Orthorhombic Ni11SbAs2 from first principles

The starting structure is that of Cu11Sb3 (Amm2), with Cu replaced by Ni, and the Sb on one of its sites replaced by As.

VASP relaxed the atoms and the lattice in PBE, with PBE PAW potentials (Ni_pv, As, Sb), a 520 eV cutoff, Gaussian smearing of 0.1 eV and 7×6×6 k-points along the computed cell's own vectors. The spins are collinear and spin–orbit coupling is left out, so no moment has an orbital part. An atom's moment is the part within a sphere round it, so the atoms' moments needn't add up to the cell's.

Computing times, on virtual CPUs of a shared Intel Xeon server
Method | k-points | Work | Runs | Total CPU time
PBE (VASP) | 7×6×6 | 1 cell of 14 atoms, relaxed | 7 | 23 h
A total includes any relaxation, mostly from another method's geometry, and further runs for band edges, spin states, other properties or references, whose cells and meshes can differ.

The PBE formation energy is against the pure elements, each relaxed by the same method, and has no fitted corrections. In a test on known compounds, such values lay typically 0.05 eV per atom from measured enthalpies, and over 0.18 in one case of ten. It doesn't show whether the crystal is stable against other compounds.

The crystal is orthorhombic (Amm2). Its 14-atom cell in POSCAR format:
Ni11SbAs2
1.0
-4.1299 0 0
0 0 -4.3625
0 -9.1553 -2.1813
Ni As Sb
11 2 1
Direct
0 0.8139 0
0 0.2533 0.1518
0 0.4052 0.8482
0 0.1164 0.4289
0 0.5453 0.5711
0.5 0.6061 0.1529
0.5 0.759 0.8471
0.5 0.4564 0.4314
0.5 0.8878 0.5686
0.5 0.0305 0.2959
0.5 0.3264 0.7041
0 0.677 0.2969
0 0.9739 0.7031
0.5 0.1888 0

Spin moments in μB, in the same order of atoms:
PBE: 0.00 0.00 0.00 0.00 0.00 0.00 0.00 0.00 0.00 0.00 0.00 0.00 0.00 0.00

Net spin moment of the 14-atom cell: PBE gives 0.00 μB
Formation energy: PBE gives −0.112 eV/atom
Volume: PBE gives 11.78 Å³ per atom

In PBE the state given has no atom with a moment of 0.1 μB or more, and no gap or one of under 0.1 eV. Its spins started with sizes of 1.5 μB on Ni. The crystal was first relaxed from a start with parallel spins, and two other patterns of signs were then tried at that geometry. Both ended with much the same moments as the first. An order that wasn't tried may lie lower. The relaxation kept the symmetry of the atoms and their starting spins. Any distortions of under 0.02 Å were then averaged out.